CaPrCrO4 (Cmc21)

The starting structure is Materials Project mp-1227145.

Method
VASP relaxed the atoms and the lattice in PBE+U, with PBE PAW potentials (O, Ca_pv, Cr_pv, Pr_3), a 520 eV cutoff, Gaussian smearing of 0.05 eV, U = 3.7 eV on Cr d and 4×4×2 k-points along the computed cell's own vectors. r2SCAN was run once at that geometry, with no U, from the same starting spins. Its potential for Cr has the 3p shell in the core. The spins are collinear and spin–orbit coupling is left out, so no moment has an orbital part. An atom's moment is the part within a sphere round it, so the atoms' moments needn't add up to the cell's. In a test, such moments on V to Ni lay typically 0.2 to 0.4 μB from measured ordered moments. In a test, a search of spin orders like the one below ended with antiparallel spins for three in four known antiferromagnets, and with parallel ones for seven in eight ferromagnets.

Computing times, on virtual CPUs of a shared Intel Xeon server
Method | k-points | Work | Runs | Total CPU time
PBE+U (VASP) | 4×4×2 | 1 cell of 28 atoms, relaxed | 8 | 5.6 h
r2SCAN (VASP) | 4×4×2 | 1 cell of 28 atoms, fixed geometry | 1 | 76 min
A total includes any relaxation, mostly from another method's geometry, and further runs for band edges, spin states, other properties or references, whose cells and meshes can differ.

The 4f electrons of Pr are frozen in the core, as in Pr³⁺, so no computed moment includes theirs. By Hund's rules the free ion has 3.2 μB, from spin and orbit together, and a crystal's field can lower that. The PBE+U formation energy is against the pure elements, each relaxed by the same method but with no U on Cr. It includes the fitted corrections of Wang et al. (2021) that the Materials Project uses: −0.687 eV for each O and −1.999 eV for each Cr. In a test on known compounds, such values lay typically 0.05 eV per atom from measured enthalpies, and over 0.18 in one case of ten. It doesn't show whether the crystal is stable against other compounds.

Results
Property | Method and value
Net spin moment of the 28-atom cell, without the 4f electrons of Pr | PBE+U gives 0.00 μB, r2SCAN gives 0.00 μB
Formation energy | PBE+U gives −3.147 eV/atom
Volume | PBE+U gives 13.07 Å³ per atom

In PBE+U the state given has antiparallel spins that cancel, and a gap at the computed k-points. Its spins started with sizes of 4 μB on Cr. The cell was doubled to hold this order. The crystal was first relaxed from a start with parallel spins, and two other patterns of signs were then tried at that geometry. The lower lay 54 meV per atom of Cr below the first state, so it was relaxed in its turn and is the one given. The first had parallel spins, with a net moment of 12.00 μB for this cell. An order that wasn't tried may lie lower. The relaxation kept the symmetry of the atoms and their starting spins. Any distortions of under 0.02 Å were then averaged out.

Structure
The crystal is orthorhombic (Cmc21). Its 28-atom cell in POSCAR format:
CaPrCrO4
1.0
5.4345 0 0
0 0 5.6142
0 -11.9922 0
O Ca Cr Pr
16 4 4 4
Direct
0.5 0.4376 0.5811
0.5 0.5575 0.9211
0.5 0.9376 0.4189
0.5 0.0575 0.0789
0.7526 0.2524 0.7695
0.2474 0.7524 0.2305
0.7526 0.7524 0.2305
0.2474 0.2524 0.7695
0 0.4376 0.0811
0 0.5575 0.4211
0 0.9376 0.9189
0 0.0575 0.5789
0.2526 0.2524 0.2695
0.7474 0.7524 0.7305
0.2526 0.7524 0.7305
0.7474 0.2524 0.2695
0.5 0.518 0.3962
0.5 0.018 0.6038
0 0.518 0.8962
0 0.018 0.1038
0.5 0.4987 0.7489
0.5 0.9987 0.2511
0 0.4987 0.2489
0 0.9987 0.7511
0.5 0.4835 0.1113
0.5 0.9835 0.8887
0 0.4835 0.6113
0 0.9835 0.3887

Spin moments in μB, without the 4f electrons of Pr, in the same order of atoms:
PBE+U: −0.02 −0.02 −0.02 −0.02 0.00 0.00 0.00 0.00 0.02 0.02 0.02 0.02 0.00 0.00 0.00 0.00 0.00 0.00 0.00 0.00 2.86 2.86 −2.86 −2.86 0.00 0.00 0.00 0.00
r2SCAN: −0.01 −0.01 −0.01 −0.01 0.00 0.00 0.00 0.00 0.01 0.01 0.01 0.01 0.00 0.00 0.00 0.00 0.00 0.00 0.00 0.00 2.77 2.77 −2.77 −2.77 0.00 0.00 0.00 0.00

Experiment
The measured ordered moment of Cr is 2.38 μB at 2 K (Romero de Paz et al., 1999; on samples of about this composition whose sites are disordered; it includes the orbital moment).